Relaxed structures: GeSH2

In GeSH2, every Ge atom was replaced by Si, Ti, Sn or Pb. Each began in the structure of GeSH2, and the atoms and the lattice relaxed within its symmetry.

GeSH2 (Cm), relaxed in rVV10 (our DFT code) (doubtful):
{"group": "Cm", "cell": {"a": 6.12, "b": 3.528, "c": 7.393, "beta": 107.81}, "sites": [["Ge", "2a", 0.0035, 0, 0.9928], ["H", "2a", 0.1043, 0.5, 0.6183], ["H", "2a", 0.4892, 0, 0.5433], ["S", "2a", 0.2416, 0.5, 0.1862]]}

GeSH2 (Cm), relaxed in optB86b-vdW (VASP):
{"group": "Cm", "cell": {"a": 6.011, "b": 3.468, "c": 7.729, "beta": 106.55}, "sites": [["Ge", "2a", 0.0063, 0, 0.9981], ["H", "2a", 0.1052, 0.5, 0.6123], ["H", "2a", 0.4859, 0, 0.5458], ["S", "2a", 0.2412, 0.5, 0.1845]]}

GeSH2 (Cm), relaxed in LDA (GPAW):
{"group": "Cm", "cell": {"a": 5.856, "b": 3.38, "c": 7.093, "beta": 108.24}, "sites": [["Ge", "2a", 0.0028, 0, 0.9876], ["H", "2a", 0.1005, 0.5, 0.6285], ["H", "2a", 0.4889, 0, 0.534], ["S", "2a", 0.2464, 0.5, 0.1905]]}

GeSH2 (Cm), relaxed in r2SCAN+rVV10 (our DFT code) (doubtful: it relaxed to a cell whose proportions differ from the given one's by over 8%):
{"group": "Cm", "cell": {"a": 5.958, "b": 3.439, "c": 7.801, "beta": 106.01}, "sites": [["Ge", "2a", 0.0079, 0, 0.0019], ["H", "2a", 0.0998, 0.5, 0.6165], ["H", "2a", 0.4914, 0, 0.5407], ["S", "2a", 0.2395, 0.5, 0.1817]]}

GeSH2 (Cm), relaxed in rev-vdW-DF2 (CP2K):
{"group": "Cm", "cell": {"a": 6.09, "b": 3.513, "c": 7.634, "beta": 106.59}, "sites": [["Ge", "2a", 0.0075, 0, 0.9974], ["H", "2a", 0.1002, 0.5, 0.6172], ["H", "2a", 0.4896, 0, 0.5408], ["S", "2a", 0.2414, 0.5, 0.1852]]}

SiSH2 (Cm), relaxed in rVV10 (our DFT code) (doubtful):
{"group": "Cm", "cell": {"a": 5.802, "b": 3.349, "c": 7.645, "beta": 106.85}, "sites": [["H", "2a", 0.1096, 0.5, 0.6123], ["H", "2a", 0.4883, 0, 0.5422], ["S", "2a", 0.2383, 0.5, 0.1836], ["Si", "2a", 0.0024, 0, 0.0025]]}

SiSH2 (Cm), relaxed in LDA (GPAW):
{"group": "Cm", "cell": {"a": 5.574, "b": 3.219, "c": 7.26, "beta": 107.07}, "sites": [["H", "2a", 0.1056, 0.5, 0.6236], ["H", "2a", 0.4888, 0, 0.5336], ["S", "2a", 0.2422, 0.5, 0.1877], ["Si", "2a", 0.002, 0, 0.9958]]}

SiSH2 (Cm), relaxed in r2SCAN+rVV10 (our DFT code):
{"group": "Cm", "cell": {"a": 5.685, "b": 3.282, "c": 7.879, "beta": 105.29}, "sites": [["H", "2a", 0.1042, 0.5, 0.6118], ["H", "2a", 0.488, 0, 0.5407], ["S", "2a", 0.2381, 0.5, 0.1806], ["Si", "2a", 0.0082, 0, 0.0077]]}

SiSH2 (Cm), relaxed in rev-vdW-DF2 (CP2K):
{"group": "Cm", "cell": {"a": 5.727, "b": 3.306, "c": 7.923, "beta": 106.09}, "sites": [["H", "2a", 0.1096, 0.5, 0.6078], ["H", "2a", 0.4877, 0, 0.5398], ["S", "2a", 0.2378, 0.5, 0.1844], ["Si", "2a", 0.0036, 0, 0.0086]]}

SnSH2 (Cm), relaxed in rVV10 (our DFT code) (doubtful):
{"group": "Cm", "cell": {"a": 6.599, "b": 3.794, "c": 7.253, "beta": 108.85}, "sites": [["H", "2a", 0.0996, 0.5, 0.6091], ["H", "2a", 0.4867, 0, 0.5397], ["S", "2a", 0.2475, 0.5, 0.2027], ["Sn", "2a", 0.0048, 0, 0.9892]]}

SnSH2 (Cm), relaxed in LDA (GPAW):
{"group": "Cm", "cell": {"a": 6.295, "b": 3.626, "c": 7.046, "beta": 109.06}, "sites": [["H", "2a", 0.0947, 0.5, 0.6214], ["H", "2a", 0.4881, 0, 0.5268], ["S", "2a", 0.2518, 0.5, 0.2069], ["Sn", "2a", 0.004, 0, 0.9856]]}

SnSH2 (Cm), relaxed in r2SCAN+rVV10 (our DFT code) (doubtful: it relaxed to a cell whose proportions differ from the given one's by over 8%):
{"group": "Cm", "cell": {"a": 6.411, "b": 3.696, "c": 7.811, "beta": 106.83}, "sites": [["H", "2a", 0.0998, 0.5, 0.6034], ["H", "2a", 0.4864, 0, 0.5423], ["S", "2a", 0.244, 0.5, 0.1951], ["Sn", "2a", 0.0084, 0, 0.9999]]}

SnSH2 (Cm), relaxed in rev-vdW-DF2 (CP2K):
{"group": "Cm", "cell": {"a": 6.607, "b": 3.803, "c": 7.62, "beta": 107.81}, "sites": [["H", "2a", 0.0985, 0.5, 0.6031], ["H", "2a", 0.4864, 0, 0.5381], ["S", "2a", 0.2464, 0.5, 0.2018], ["Sn", "2a", 0.0074, 0, 0.9977]]}

PbSH2 (Cm), relaxed in rVV10 (our DFT code) (doubtful):
{"group": "Cm", "cell": {"a": 7.079, "b": 4.048, "c": 6.299, "beta": 112.17}, "sites": [["H", "2a", 0.0813, 0.5, 0.6391], ["H", "2a", 0.4963, 0, 0.5222], ["Pb", "2a", 0.0056, 0, 0.967], ["S", "2a", 0.2554, 0.5, 0.2124]]}

PbSH2 (Cm), relaxed in LDA (GPAW):
{"group": "Cm", "cell": {"a": 6.766, "b": 3.885, "c": 6.094, "beta": 112.28}, "sites": [["H", "2a", 0.0018, 0.5, 0.5141], ["H", "2a", 0.0756, 0.5, 0.6482], ["Pb", "2a", 0.0034, 0, 0.9615], ["S", "2a", 0.2577, 0.5, 0.2168]]}

PbSH2 (Cm), relaxed in r2SCAN+rVV10 (our DFT code) (doubtful: it relaxed to a cell whose proportions differ from the given one's by over 8%):
{"group": "Cm", "cell": {"a": 6.806, "b": 3.905, "c": 6.961, "beta": 109.33}, "sites": [["H", "2a", 0.0899, 0.5, 0.6231], ["H", "2a", 0.4899, 0, 0.536], ["Pb", "2a", 0.0086, 0, 0.9807], ["S", "2a", 0.2502, 0.5, 0.2009]]}

PbSH2 (Cm), relaxed in rev-vdW-DF2 (CP2K):
{"group": "Cm", "cell": {"a": 7.079, "b": 4.042, "c": 6.751, "beta": 110.39}, "sites": [["H", "2a", 0.0893, 0.5, 0.6199], ["H", "2a", 0.4886, 0, 0.5306], ["Pb", "2a", 0.0088, 0, 0.9813], ["S", "2a", 0.2519, 0.5, 0.2089]]}

SnSH2 (Cm), held on the lattice of GeSH2, relaxed in rVV10 (our DFT code) (doubtful):
{"group": "Cm", "cell": {"a": 6.12, "b": 3.528, "c": 7.393, "beta": 107.81}, "sites": [["H", "2a", 0.0992, 0.5, 0.6104], ["H", "2a", 0.4839, 0, 0.5357], ["S", "2a", 0.2524, 0.5, 0.2088], ["Sn", "2a", 0.0032, 0, 0.9857]]}

SnSH2 (Cm), held on the lattice of GeSH2, relaxed in r2SCAN+rVV10 (our DFT code) (doubtful: it relaxed to a cell whose proportions differ from the given one's by over 8%):
{"group": "Cm", "cell": {"a": 5.959, "b": 3.438, "c": 7.781, "beta": 106.03}, "sites": [["H", "2a", 0.1001, 0.5, 0.6067], ["H", "2a", 0.4838, 0, 0.539], ["S", "2a", 0.2482, 0.5, 0.2016], ["Sn", "2a", 0.0065, 0, 0.9934]]}

SnSH2 (Cm), held on the lattice of GeSH2, relaxed in rev-vdW-DF2 (CP2K):
{"group": "Cm", "cell": {"a": 6.092, "b": 3.513, "c": 7.607, "beta": 106.57}, "sites": [["H", "2a", 0.0991, 0.5, 0.6068], ["H", "2a", 0.4844, 0, 0.5348], ["S", "2a", 0.2497, 0.5, 0.2083], ["Sn", "2a", 0.0053, 0, 0.9908]]}
